Tetragonal GaAlWO6 from first principles

GaAlWO6 was modelled from GaAlTeO6 (P-421m; itself made from Ga2TeO6 by substitution) by replacing Te by W.

Structure relaxed by PBE in our DFT code. Also run on that structure: the hybrid HSE06@PBE (GPAW). Relaxed separately: the machine-learned potential PET-MAD-S 1.6.

Computing times, on virtual CPUs of a shared Intel Xeon (Granite Rapids) server
Method | k-points | One run
PBE (our DFT code) | 5×5×2 | 51 s on 1 CPU
r2SCAN (VASP) | 5×5×2 | not given
HSE06@PBE (GPAW) | 3×3×1 | not given
PET-MAD-S 1.6 | n/a | under 1 s on 1 CPU
One run is the wall time to compute the 18-atom cell from scratch, at fixed geometry with those k-points, plus any analysis of its bands, orbitals and charges, which differs between methods.

Spin-orbit coupling is left out of the properties listed below, though the crystal holds W.

The crystal is tetragonal (P-421m). Its primitive cell in extended XYZ format, in Å:
18
Lattice="4.5838 0 0 0 4.5838 0 0 0 8.8383" pbc="T T T"
O 1.385 3.677 5.155
O 3.199 0.907 5.155
O 1.4 3.691 8.031
O 3.691 3.184 0.807
O 0.892 1.4 0.807
O 0.907 1.385 3.684
O 3.673 3.203 6.54
O 1.381 3.673 2.298
O 3.203 0.911 2.298
O 0.911 1.381 6.54
O 3.184 0.892 8.031
O 3.677 3.199 3.684
Al 0 2.292 5.16
Al 2.292 0 3.678
Ga 2.292 0 0.787
Ga 0 2.292 8.051
W 0 2.292 2.261
W 2.292 0 6.577

Al has 6 O at 1.89 to 1.96 Å; Ga has 6 O at 1.98 to 2.03 Å; W has 6 O at 1.92 to 1.95 Å.

Property | Method and value
Band gap (eV) | PBE gives 1.38, HSE06@PBE gives 3.23
Formation energy (eV/atom) | PBE gives −2.244
Volume per atom (Å³) | PBE gives 10.32, PET-MAD-S 1.6 gives 9.99
Bulk modulus (GPa) | PBE gives 205, PET-MAD-S 1.6 gives 222
Harmonic-mean electron mass (m_e) | PBE gives 0.736
Harmonic-mean hole mass (m_e) | PBE gives 1.74

In PBE the gap is direct; the valence edge is mainly O p; the conduction edge is mainly W d.

At 0 K, PBE finds no imaginary vibration at the zone centre.